Relaxed structures: LiAlO2

Films of LiAlO2 with (11-20) faces were cut to different thicknesses. Each has the bulk's composition, and bare surfaces. Indices refer to the conventional cell of the ordered crystal (R-3m). On the cubic axes of the simpler crystal in which Li and Al aren't told apart, (11-20) is of the type {110}. The in-plane lattice was held at the bulk's, and all atoms relaxed.

The (11-20) surface of LiAlO2 (R-3m), 11.2 Å film, relaxed in PBEsol:
32
Lattice="4.999 0.0007 0 -1.5716 4.5924 0 0 0 22.8114" pbc="T T F"
O 1.116 1.071 6.492
O 2.312 3.522 6.492
Li -0.786 2.296 6.602
Al 2.5 0 6.72
Li 0 0 7.784
Al 1.714 2.297 7.785
O 3.256 1.157 7.914
O 0.171 3.436 7.914
O 1.035 1.189 9.288
Li -0.786 2.296 9.327
O 2.393 3.404 9.288
Al 2.5 0 9.358
Li 0 0 10.678
O 3.211 1.101 10.718
Al 1.714 2.297 10.675
O 0.216 3.492 10.718
Al 2.5 0 12.136
O 1.002 1.196 12.093
Li -0.786 2.296 12.133
O 2.425 3.397 12.093
Li 0 0 13.484
O 3.179 1.108 13.523
Al 1.714 2.297 13.453
O 0.249 3.485 13.523
O 0.957 1.14 14.898
O 2.471 3.453 14.898
Al 2.5 0 15.026
Li -0.786 2.296 15.027
Al 1.714 2.297 16.091
Li 0 0 16.21
O 3.097 1.226 16.32
O 0.33 3.367 16.32

The (11-20) surface of LiAlO2 (R-3m), 14.0 Å film, relaxed in PBEsol:
40
Lattice="4.999 0.0007 0 -1.5716 4.5924 0 0 0 25.6147" pbc="T T F"
O 1.115 1.071 6.493
O 2.312 3.522 6.493
Li -0.786 2.296 6.602
Al 2.5 0 6.719
Li 0 0 7.785
Al 1.714 2.297 7.788
O 3.256 1.156 7.913
O 0.171 3.437 7.913
O 1.035 1.189 9.29
Li -0.786 2.296 9.325
O 2.392 3.404 9.29
Al 2.5 0 9.355
Li 0 0 10.682
O 3.214 1.101 10.715
Al 1.714 2.297 10.684
O 0.213 3.492 10.715
Al 2.5 0 12.121
O 1.01 1.199 12.1
Li -0.786 2.296 12.116
O 2.418 3.394 12.1
Li 0 0 13.499
O 3.204 1.098 13.515
Al 1.714 2.297 13.494
O 0.224 3.495 13.515
Al 2.5 0 14.931
O 0.999 1.196 14.899
Li -0.786 2.296 14.933
O 2.428 3.397 14.899
Li 0 0 16.29
O 3.178 1.107 16.324
Al 1.714 2.297 16.26
O 0.25 3.486 16.324
O 0.957 1.14 17.702
O 2.471 3.453 17.702
Al 2.5 0 17.827
Li -0.786 2.296 17.83
Al 1.714 2.297 18.896
Li 0 0 19.013
O 3.098 1.226 19.122
O 0.33 3.367 19.122
